Relaxed structures: MoReS3Te

The amount of P in MoReS3Te was varied, by putting it in place of one S atom (site 1 of 3) in cells of 24 and 12 atoms. In each cell the atoms and the lattice relaxed.

MoReS3Te (Pm), relaxed in HSE06+D3(BJ):
{"group": "Pm", "cell": {"a": 5.458, "b": 3.142, "c": 6.528, "beta": 104.58}, "sites": [["Mo", "1b", 0.4746, 0.5, 0.9859], ["Re", "1a", 0.0165, 0, 0.988], ["S", "1a", 0.6001, 0, 0.7588], ["S", "1b", 0.0806, 0.5, 0.7358], ["S", "1b", 0.2375, 0.5, 0.2435], ["Te", "1a", 0.7587, 0, 0.292]]}

P substituting for S (site 1 of 3) in MoReS3Te (Pm), 8.33% P, relaxed in r2SCAN+D3(BJ):
24
Lattice="3.7389 0 6.4901 -5.5482 6.6108 -0.0337 -5.5482 -6.6108 -0.0337" pbc="T T T"
S -4.713 -4.879 1.353
S -4.713 4.879 1.353
S -4.626 -1.568 1.474
S -4.626 1.568 1.474
Te -1.819 -3.31 1.826
Te -7.439 0 1.818
Te -1.82 0 1.842
Te -1.819 3.31 1.826
S -0.86 -1.568 4.815
S -0.86 1.568 4.815
S -3.608 -3.321 4.945
S -6.514 -1.715 4.894
S -3.661 0 4.926
P 1.932 0 4.861
S -6.514 1.715 4.894
S -3.608 3.321 4.945
Re -1.693 -3.101 6.383
Mo -4.63 -1.666 6.371
Mo 0.922 -1.587 6.405
Re -7.36 0 6.354
Re -1.75 0 6.39
Mo 0.922 1.587 6.405
Mo -4.63 1.666 6.371
Re -1.693 3.101 6.383

P substituting for S (site 1 of 3) in MoReS3Te (Pm), 8.33% P, relaxed in rVV10:
24
Lattice="3.8052 0 6.5588 -5.6328 6.6971 -0.042 -5.6328 -6.6971 -0.042" pbc="T T T"
S -4.777 -4.946 1.371
S -4.777 4.946 1.371
S -4.7 -1.596 1.492
S -4.7 1.596 1.492
Te -7.553 0 1.847
Te -1.862 -3.356 1.869
Te -1.854 0 1.876
Te -1.862 3.356 1.869
S -0.862 -1.598 4.846
S -0.862 1.598 4.846
S -6.592 -1.732 4.913
P 1.968 0 4.908
S -6.592 1.732 4.913
S -3.658 -3.363 4.973
S -3.698 0 4.96
S -3.658 3.363 4.973
Re -1.721 -3.152 6.44
Mo -4.687 -1.688 6.422
Re -7.457 0 6.403
Re -1.757 0 6.445
Mo -4.687 1.688 6.422
Re -1.721 3.152 6.44
Mo 0.943 -1.617 6.466
Mo 0.943 1.617 6.466

P substituting for S (site 1 of 3) in MoReS3Te (Pm), 8.33% P, relaxed in HSE06+D3(BJ):
24
Lattice="3.6444 0 6.2111 -5.43 6.5049 -0.0195 -5.43 -6.5049 -0.0195" pbc="T T T"
S -4.615 -4.791 1.371
S -4.615 4.791 1.371
S -4.52 -1.536 1.502
S -4.52 1.536 1.502
Te -1.777 -3.255 1.819
Te -7.276 0 1.828
Te -1.786 0 1.834
Te -1.777 3.255 1.819
S -0.844 -1.538 4.541
S -0.844 1.538 4.541
P 1.867 0 4.578
S -3.556 -3.266 4.677
S -6.403 -1.695 4.66
S -3.609 0 4.661
S -6.403 1.695 4.66
S -3.556 3.266 4.677
Re -1.669 -3.029 6.117
Mo -4.544 -1.641 6.118
Mo 0.891 -1.562 6.133
Re -7.224 0 6.107
Re -1.719 0 6.119
Mo -4.544 1.641 6.118
Mo 0.891 1.562 6.133
Re -1.669 3.029 6.117

P substituting for S (site 1 of 3) in MoReS3Te (Pm), 16.7% P, relaxed in r2SCAN+D3(BJ):
12
Lattice="0 -6.6438 0 5.5294 -3.3219 0.0231 -1.815 3.3219 6.423" pbc="T T T"
S 0.881 -4.964 1.408
S 0.881 -1.68 1.408
Te 3.704 -6.644 1.892
Te 3.701 -3.322 1.889
P 1.893 0 4.838
S 1.877 -3.322 4.899
S -0.914 -1.669 4.871
S -0.914 1.669 4.871
Re -1.787 0 6.334
Re 3.728 -6.644 6.39
Mo 0.959 -5.002 6.38
Mo 0.959 -1.642 6.38

P substituting for S (site 1 of 3) in MoReS3Te (Pm), 16.7% P, relaxed in rVV10:
12
Lattice="0 -6.7116 0 5.6033 -3.3558 0.0245 -1.8381 3.3558 6.5158" pbc="T T T"
S 0.896 -5.014 1.439
S 0.896 -1.697 1.439
Te 3.747 -6.712 1.941
Te 3.745 -3.356 1.942
S -0.92 -1.688 4.927
P 1.919 0 4.896
S -0.92 1.688 4.927
S 1.903 -3.356 4.961
Re -1.811 0 6.42
Re 3.772 -6.712 6.482
Mo 0.976 -5.057 6.468
Mo 0.976 -1.655 6.468

P substituting for S (site 1 of 3) in MoReS3Te (Pm), 16.7% P, relaxed in HSE06+D3(BJ):
12
Lattice="0 -6.4821 0 5.4021 -3.241 0.0109 -1.7864 3.241 6.1909" pbc="T T T"
S 0.864 -4.837 1.424
S 0.864 -1.645 1.424
Te 3.621 -6.482 1.891
Te 3.616 -3.241 1.896
S 1.808 -3.241 4.64
S -0.898 -1.636 4.636
P 1.828 0 4.567
S -0.898 1.636 4.636
Mo 0.936 -4.885 6.141
Re 3.639 -3.241 6.101
Mo 0.936 -1.597 6.141
Re 3.608 -6.482 6.151
